Crystal record: ZrNb2Si3O12 (P1)

ZrNb2Si3O12 was built from TiSiO4 (P2; itself made from SiO2 by substitution) by replacing 33.3% of the Ti by Zr in an ordered pattern, then replacing Ti by Nb.

The geometry is from PBEsol (VASP, 520 eV cutoff). Single-point runs followed with the hybrid HSE03 (VASP).

Computing times, on virtual CPUs of a shared server
Method | k-points | One run
PBEsol (VASP) | 4×4×2 | 3.8 min on 2 CPUs
HSE03 (VASP) | 2×2×1 | 2 min on 4 CPUs
One run is the wall time to compute the 18-atom cell from scratch, at fixed geometry with those k-points, plus any analysis of its bands, orbitals and charges, which differs between methods.

The cell's proportions changed by 29% as it relaxed.

The crystal is triclinic (P1). Its primitive cell in extended XYZ format, in Å:
18
Lattice="0.0377 0.5394 5.7243 5.8552 0.0045 0.0381 0 8.5803 0.8712" pbc="T T T"
O 0.247 7.33 5.931
O 1.152 5.212 4.62
O 4.791 5.877 2.708
O 2.002 7.573 3.921
O 3.833 0.171 1.564
O 2.819 6.625 6.246
O 2.796 2.413 0.352
O 3.789 0.526 4.29
O 1.919 1.616 2.719
O 4.885 3.2 4.062
O 1.019 3.889 1.827
O 0.245 1.686 0.602
Si 1.562 6.689 5.241
Si 2.906 0.333 2.912
Si 1.513 2.406 1.341
Zr 4.34 7.175 1.111
Nb 4.429 1.969 5.602
Nb 5.858 4.555 3.328

At 0 K, the machine-learned potential SevenNet-l3i5+D3(BJ) finds no imaginary vibration in a supercell of 72 atoms.

Band gap (eV): PBEsol gives 0.66, HSE03 gives 1.66
Formation energy (eV/atom): PBEsol gives −2.755
Volume per atom (Å³): PBEsol gives 15.82

In PBEsol the gap is indirect; the valence edge is mainly Nb d and Zr d; the conduction edge is mainly Nb d. Local-orbital PBEsol+U in the program SIESTA has no result, as its relaxation didn't settle in 14 steps. mBJ in the program VASP has no result, as it failed a test of convergence.